Relaxed structures: Sc5As2Se2

In Sc5As2Se2, one Sc atom in 20 (next to 4 As and 2 Se) was replaced by V, Y or Lu. All runs used one cell of 36 atoms, in which the atoms and the lattice relaxed.

Sc5As2Se2 (Cmce), relaxed in r2SCAN:
{"group": "Cmce", "cell": {"a": 13.523, "b": 7.216, "c": 7.224}, "sites": [["As", "8f", 0, 0.1483, 0.3545], ["Sc", "4a", 0, 0, 0], ["Sc", "16g", 0.1335, 0.1561, 0.6556], ["Se", "8d", 0.1997, 0, 0]]}

Sc5As2Se2 (Cmce), relaxed in PBEsol:
{"group": "Cmce", "cell": {"a": 13.445, "b": 7.102, "c": 7.105}, "sites": [["As", "8f", 0, 0.1456, 0.6432], ["Sc", "4a", 0, 0, 0], ["Sc", "16g", 0.1347, 0.1582, 0.3428], ["Se", "8d", 0.1994, 0, 0]]}

Sc5As2Se2 (Cmce), relaxed in HISS:
{"group": "Cmce", "cell": {"a": 13.487, "b": 7.18, "c": 7.169}, "sites": [["As", "8f", 0, 0.1488, 0.3562], ["Sc", "4a", 0, 0, 0], ["Sc", "16g", 0.1344, 0.1561, 0.6578], ["Se", "8d", 0.1994, 0, 0]]}

Sc5As2Se2 (Cmce), relaxed in HSE06:
{"group": "Cmce", "cell": {"a": 13.531, "b": 7.179, "c": 7.173}, "sites": [["As", "8f", 0, 0.1478, 0.3564], ["Sc", "4a", 0, 0, 0], ["Sc", "16g", 0.1346, 0.1569, 0.6573], ["Se", "8d", 0.1994, 0, 0]]}

V substituting for Sc (next to 4 As and 2 Se) in Sc5As2Se2 (Cmce), 1 in 20, relaxed in r2SCAN:
{"group": "C2/m", "cell": {"a": 7.185, "b": 13.468, "c": 14.38, "beta": 90.11}, "sites": [["As", "4i", 0.1466, 0.5, 0.4265], ["As", "4i", 0.1468, 0, 0.3222], ["As", "4i", 0.1497, 0, 0.8259], ["As", "4i", 0.1517, 0.5, 0.929], ["Sc", "2c", 0, 0, 0.5], ["Sc", "4i", 0.0019, 0.5, 0.7521], ["Sc", "8j", 0.1485, 0.13, 0.1675], ["Sc", "8j", 0.1568, 0.1328, 0.6738], ["Sc", "8j", 0.1576, 0.3662, 0.5781], ["Sc", "8j", 0.1627, 0.3668, 0.0746], ["Se", "4g", 0, 0.1978, 0], ["Se", "4h", 0, 0.1996, 0.5], ["Se", "8j", 0.0031, 0.3002, 0.7513], ["V", "2a", 0, 0, 0]]}

V substituting for Sc (next to 4 As and 2 Se) in Sc5As2Se2 (Cmce), 1 in 20, relaxed in PBEsol:
{"group": "C2/m", "cell": {"a": 7.062, "b": 13.398, "c": 14.131, "beta": 90.08}, "sites": [["As", "4i", 0.1442, 0.5, 0.4276], ["As", "4i", 0.1448, 0, 0.3208], ["As", "4i", 0.1453, 0, 0.8259], ["As", "4i", 0.151, 0.5, 0.9312], ["Sc", "2c", 0, 0, 0.5], ["Sc", "4i", 0.0007, 0.5, 0.7524], ["Sc", "8j", 0.1544, 0.1322, 0.1679], ["Sc", "8j", 0.1583, 0.1341, 0.673], ["Sc", "8j", 0.1593, 0.365, 0.5791], ["Sc", "8j", 0.162, 0.3645, 0.0765], ["Se", "4g", 0, 0.1957, 0], ["Se", "4h", 0, 0.1993, 0.5], ["Se", "8j", 0.002, 0.3004, 0.7512], ["V", "2a", 0, 0, 0]]}

V substituting for Sc (next to 4 As and 2 Se) in Sc5As2Se2 (Cmce), 1 in 20, relaxed in HISS:
{"group": "C2/m", "cell": {"a": 7.15, "b": 13.428, "c": 14.293, "beta": 90.04}, "sites": [["As", "4i", 0.1468, 0.5, 0.4276], ["As", "4i", 0.1475, 0, 0.3217], ["As", "4i", 0.1492, 0.5, 0.9291], ["As", "4i", 0.1498, 0, 0.8242], ["Sc", "2c", 0, 0, 0.5], ["Sc", "4i", 0.0023, 0.5, 0.7516], ["Sc", "8j", 0.1467, 0.1295, 0.1661], ["Sc", "8j", 0.1571, 0.1336, 0.6723], ["Sc", "8j", 0.1582, 0.365, 0.5782], ["Sc", "8j", 0.1648, 0.3676, 0.0756], ["Se", "4g", 0, 0.2004, 0], ["Se", "4h", 0, 0.1987, 0.5], ["Se", "8j", 0.0028, 0.3007, 0.7517], ["V", "2a", 0, 0, 0]]}

V substituting for Sc (next to 4 As and 2 Se) in Sc5As2Se2 (Cmce), 1 in 20, relaxed in HSE06:
{"group": "C2/m", "cell": {"a": 7.146, "b": 13.47, "c": 14.292, "beta": 90.06}, "sites": [["As", "4i", 0.146, 0.5, 0.4275], ["As", "4i", 0.1466, 0, 0.3215], ["As", "4i", 0.1488, 0, 0.8247], ["As", "4i", 0.1499, 0.5, 0.9296], ["Sc", "2c", 0, 0, 0.5], ["Sc", "4i", 0.0017, 0.5, 0.7518], ["Sc", "8j", 0.1489, 0.1303, 0.1666], ["Sc", "8j", 0.1576, 0.1339, 0.6725], ["Sc", "8j", 0.1588, 0.3649, 0.5784], ["Sc", "8j", 0.1645, 0.3667, 0.0757], ["Se", "4g", 0, 0.1989, 0], ["Se", "4h", 0, 0.1989, 0.5], ["Se", "8j", 0.0029, 0.3006, 0.7516], ["V", "2a", 0, 0, 0]]}

Y substituting for Sc (next to 4 As and 2 Se) in Sc5As2Se2 (Cmce), 1 in 20, relaxed in r2SCAN:
{"group": "C2/m", "cell": {"a": 7.256, "b": 13.563, "c": 14.519, "beta": 90.02}, "sites": [["As", "4i", 0.1427, 0.5, 0.0753], ["As", "4i", 0.1489, 0.5, 0.5721], ["As", "4i", 0.1489, 0, 0.6761], ["As", "4i", 0.1497, 0, 0.1813], ["Sc", "2c", 0, 0, 0.5], ["Sc", "4i", 0.0002, 0.5, 0.7479], ["Sc", "8j", 0.1543, 0.3677, 0.9201], ["Sc", "8j", 0.1557, 0.3666, 0.4227], ["Sc", "8j", 0.1559, 0.1338, 0.3292], ["Sc", "8j", 0.1579, 0.1342, 0.8251], ["Se", "4g", 0, 0.205, 0], ["Se", "4h", 0, 0.1997, 0.5], ["Se", "8j", 0.0008, 0.3002, 0.7486], ["Y", "2a", 0, 0, 0]]}

Y substituting for Sc (next to 4 As and 2 Se) in Sc5As2Se2 (Cmce), 1 in 20, relaxed in PBEsol:
{"group": "C2/m", "cell": {"a": 7.14, "b": 13.488, "c": 14.276, "beta": 90.04}, "sites": [["As", "4i", 0.1394, 0.5, 0.074], ["As", "4i", 0.1461, 0, 0.6775], ["As", "4i", 0.1462, 0.5, 0.571], ["As", "4i", 0.147, 0, 0.1826], ["Sc", "2c", 0, 0, 0.5], ["Sc", "4i", 0, 0.5, 0.7481], ["Sc", "8j", 0.1577, 0.3665, 0.9197], ["Sc", "8j", 0.1579, 0.3655, 0.4219], ["Sc", "8j", 0.1581, 0.135, 0.33], ["Sc", "8j", 0.1592, 0.1354, 0.8268], ["Se", "4g", 0, 0.2048, 0], ["Se", "4h", 0, 0.1995, 0.5], ["Se", "8j", 0.0005, 0.3006, 0.7488], ["Y", "2a", 0, 0, 0]]}

Y substituting for Sc (next to 4 As and 2 Se) in Sc5As2Se2 (Cmce), 1 in 20, relaxed in HISS:
{"group": "C2/m", "cell": {"a": 7.221, "b": 13.527, "c": 14.41, "beta": 90.01}, "sites": [["As", "4i", 0.1428, 0.5, 0.9255], ["As", "4i", 0.1491, 0, 0.3229], ["As", "4i", 0.1495, 0.5, 0.4288], ["As", "4i", 0.1498, 0, 0.818], ["Sc", "2c", 0, 0, 0.5], ["Sc", "4i", 0.0002, 0.5, 0.252], ["Sc", "8j", 0.1545, 0.3669, 0.0813], ["Sc", "8j", 0.1556, 0.3658, 0.5786], ["Sc", "8j", 0.156, 0.1348, 0.6698], ["Sc", "8j", 0.1578, 0.1354, 0.1738], ["Se", "4g", 0, 0.2048, 0], ["Se", "4h", 0, 0.1994, 0.5], ["Se", "8j", 0.0007, 0.3006, 0.2514], ["Y", "2a", 0, 0, 0]]}

Y substituting for Sc (next to 4 As and 2 Se) in Sc5As2Se2 (Cmce), 1 in 20, relaxed in HSE06:
{"group": "C2/m", "cell": {"a": 7.218, "b": 13.573, "c": 14.411, "beta": 90.0}, "sites": [["As", "4i", 0.1418, 0.5, 0.0743], ["As", "4i", 0.1484, 0, 0.6772], ["As", "4i", 0.1486, 0.5, 0.5712], ["As", "4i", 0.1491, 0, 0.182], ["Sc", "2c", 0, 0, 0.5], ["Sc", "4i", 0.0001, 0.5, 0.7481], ["Sc", "8j", 0.1556, 0.3666, 0.9192], ["Sc", "8j", 0.1564, 0.3656, 0.4217], ["Sc", "8j", 0.1568, 0.1349, 0.33], ["Sc", "8j", 0.1583, 0.1355, 0.8264], ["Se", "4g", 0, 0.2047, 0], ["Se", "4h", 0, 0.1994, 0.5], ["Se", "8j", 0.0006, 0.3006, 0.7487], ["Y", "2a", 0, 0, 0]]}

Lu substituting for Sc (next to 4 As and 2 Se) in Sc5As2Se2 (Cmce), 1 in 20, relaxed in r2SCAN:
{"group": "C2/m", "cell": {"a": 7.236, "b": 13.545, "c": 14.483, "beta": 90.02}, "sites": [["As", "4i", 0.1459, 0.5, 0.0741], ["As", "4i", 0.1487, 0, 0.6766], ["As", "4i", 0.1487, 0.5, 0.5724], ["As", "4i", 0.1488, 0, 0.1791], ["Lu", "2a", 0, 0, 0], ["Sc", "2c", 0, 0, 0.5], ["Sc", "4i", 0.0002, 0.5, 0.7489], ["Sc", "8j", 0.1541, 0.367, 0.9209], ["Sc", "8j", 0.1558, 0.3665, 0.4225], ["Sc", "8j", 0.156, 0.1337, 0.3284], ["Sc", "8j", 0.1577, 0.1342, 0.8259], ["Se", "4g", 0, 0.2021, 0], ["Se", "4h", 0, 0.1997, 0.5], ["Se", "8j", 0.0007, 0.3003, 0.7492]]}

Lu substituting for Sc (next to 4 As and 2 Se) in Sc5As2Se2 (Cmce), 1 in 20, relaxed in PBEsol:
{"group": "C2/m", "cell": {"a": 7.119, "b": 13.474, "c": 14.241, "beta": 90.03}, "sites": [["As", "4i", 0.1425, 0.5, 0.0728], ["As", "4i", 0.1459, 0, 0.6779], ["As", "4i", 0.1459, 0.5, 0.5713], ["As", "4i", 0.1462, 0, 0.1805], ["Lu", "2a", 0, 0, 0], ["Sc", "2c", 0, 0, 0.5], ["Sc", "4i", 0.0001, 0.5, 0.749], ["Sc", "8j", 0.1573, 0.3658, 0.9204], ["Sc", "8j", 0.1581, 0.3654, 0.4216], ["Sc", "8j", 0.1581, 0.1349, 0.3293], ["Sc", "8j", 0.1592, 0.1353, 0.8274], ["Se", "4g", 0, 0.202, 0], ["Se", "4h", 0, 0.1994, 0.5], ["Se", "8j", 0.0006, 0.3006, 0.7493]]}

Lu substituting for Sc (next to 4 As and 2 Se) in Sc5As2Se2 (Cmce), 1 in 20, relaxed in HISS:
{"group": "C2/m", "cell": {"a": 7.202, "b": 13.511, "c": 14.388, "beta": 90.01}, "sites": [["As", "4i", 0.1455, 0.5, 0.9266], ["As", "4i", 0.149, 0, 0.8197], ["As", "4i", 0.1491, 0, 0.3225], ["As", "4i", 0.1494, 0.5, 0.4285], ["Lu", "2a", 0, 0, 0], ["Sc", "2c", 0, 0, 0.5], ["Sc", "4i", 0.0004, 0.5, 0.2513], ["Sc", "8j", 0.1544, 0.3664, 0.0806], ["Sc", "8j", 0.1557, 0.3658, 0.5787], ["Sc", "8j", 0.156, 0.1347, 0.6704], ["Sc", "8j", 0.1579, 0.1353, 0.1733], ["Se", "4g", 0, 0.2023, 0], ["Se", "4h", 0, 0.1994, 0.5], ["Se", "8j", 0.0009, 0.3007, 0.2509]]}

Lu substituting for Sc (next to 4 As and 2 Se) in Sc5As2Se2 (Cmce), 1 in 20, relaxed in HSE06:
{"group": "C2/m", "cell": {"a": 7.202, "b": 13.555, "c": 14.392, "beta": 90.0}, "sites": [["As", "4i", 0.1445, 0.5, 0.0733], ["As", "4i", 0.1482, 0, 0.6776], ["As", "4i", 0.1483, 0, 0.1804], ["As", "4i", 0.1484, 0.5, 0.5714], ["Lu", "2a", 0, 0, 0], ["Sc", "2c", 0, 0, 0.5], ["Sc", "4i", 0.0003, 0.5, 0.7487], ["Sc", "8j", 0.1551, 0.3662, 0.9197], ["Sc", "8j", 0.1566, 0.3656, 0.4215], ["Sc", "8j", 0.1569, 0.1348, 0.3294], ["Sc", "8j", 0.1586, 0.1354, 0.8267], ["Se", "4g", 0, 0.2023, 0], ["Se", "4h", 0, 0.1994, 0.5], ["Se", "8j", 0.0009, 0.3007, 0.7491]]}
